Relaxed structures: La2Pd3AuAs4

One point defect at a time was put into La2Pd3AuAs4: Au-on-Pd antisite (4-fold site); Pd vacancy (5-fold site). The perfect cell has 30 atoms. Its lattice was held, and the atoms relaxed.

A neutral Au-on-Pd antisite (4-fold site) in La2Pd3AuAs4 (P-4m2), 30-atom cell, relaxed in r2SCAN:
{"group": "C222", "cell": {"a": 6.381, "b": 19.143, "c": 9.907}, "sites": [["As", "2c", 0, 0.5, 0.5], ["As", "2d", 0, 0, 0.5], ["As", "4h", 0, 0.1666, 0.5], ["As", "4h", 0, 0.3337, 0.5], ["As", "4k", 0.25, 0.25, 0.1398], ["As", "8l", 0.2451, 0.4139, 0.8616], ["Au", "2a", 0, 0, 0], ["Au", "2b", 0, 0.5, 0], ["Au", "4g", 0, 0.17, 0], ["La", "4k", 0.25, 0.25, 0.7436], ["La", "8l", 0.2493, 0.4161, 0.2559], ["Pd", "4g", 0, 0.3314, 0], ["Pd", "4k", 0.25, 0.25, 0.3885], ["Pd", "8l", 0.2493, 0.083, 0.6127]]}

A neutral Au-on-Pd antisite (4-fold site) in La2Pd3AuAs4 (P-4m2), 30-atom cell, relaxed in PBEsol:
{"group": "C222", "cell": {"a": 6.297, "b": 18.891, "c": 9.864}, "sites": [["As", "2c", 0, 0.5, 0.5], ["As", "2d", 0, 0, 0.5], ["As", "4h", 0, 0.1666, 0.5], ["As", "4h", 0, 0.3336, 0.5], ["As", "4k", 0.25, 0.25, 0.1388], ["As", "8l", 0.2438, 0.4137, 0.8619], ["Au", "2a", 0, 0, 0], ["Au", "2b", 0, 0.5, 0], ["Au", "4g", 0, 0.1691, 0], ["La", "4k", 0.25, 0.25, 0.7437], ["La", "8l", 0.2498, 0.4163, 0.2559], ["Pd", "4g", 0, 0.3313, 0], ["Pd", "4k", 0.25, 0.25, 0.3858], ["Pd", "8l", 0.2495, 0.0831, 0.615]]}

A neutral Pd vacancy (5-fold site) in La2Pd3AuAs4 (P-4m2), 30-atom cell, relaxed in r2SCAN:
29
Lattice="-4.512 -4.512 0 0 0 9.9073 -9.024 4.512 0" pbc="T T T"
Pd -9.024 0 0.016
Au -6.768 2.256 0.003
As -11.268 0.003 1.371
As -6.78 -0.003 1.371
As -2.256 0 1.361
La -4.512 -2.256 2.493
La -4.493 2.235 2.541
La -9.043 2.277 2.541
Pd -11.305 0.033 3.851
Pd -6.743 -0.033 3.851
Pd -2.256 0 3.864
As -9.024 0 4.947
As -6.768 2.256 4.94
As -4.535 -4.442 5.016
As -6.689 -2.279 5.032
As -2.335 -2.233 5.032
As -4.489 -0.07 5.016
Pd -4.506 2.246 6.042
Pd -9.029 2.265 6.042
La -11.302 0.017 7.376
La -6.746 -0.017 7.376
La -2.256 0 7.377
As -4.512 -2.256 8.317
As -9.007 -2.259 8.557
As -9.041 2.259 8.557
Pd -4.473 -4.439 9.891
Au -2.37 -2.269 9.874
Au -6.654 -2.243 9.874
Pd -4.551 -0.073 9.891

A neutral Pd vacancy (5-fold site) in La2Pd3AuAs4 (P-4m2), 30-atom cell, relaxed in PBEsol:
29
Lattice="-4.4527 -4.4527 0 0 0 9.8643 -8.9054 4.4527 0" pbc="T T T"
Pd -8.905 0 0.018
Au -6.679 2.226 0.013
As -2.226 0 1.346
As -11.124 0.007 1.361
As -6.687 -0.007 1.361
La -4.453 -2.226 2.47
La -8.926 2.248 2.534
La -4.432 2.204 2.534
Pd -11.161 0.037 3.816
Pd -6.65 -0.037 3.816
Pd -2.226 0 3.826
As -8.905 0 4.927
As -6.679 2.226 4.918
As -4.475 -4.353 5.013
As -6.573 -2.249 5.028
As -2.333 -2.203 5.028
As -4.431 -0.1 5.013
Pd -8.915 2.241 6.044
Pd -4.443 2.212 6.044
La -11.142 0.007 7.347
La -6.669 -0.007 7.347
La -2.226 0 7.351
As -4.453 -2.226 8.238
As -8.886 -2.233 8.529
As -8.925 2.233 8.529
Pd -4.423 -4.378 9.834
Au -6.563 -2.214 9.82
Au -2.343 -2.238 9.82
Pd -4.483 -0.075 9.834
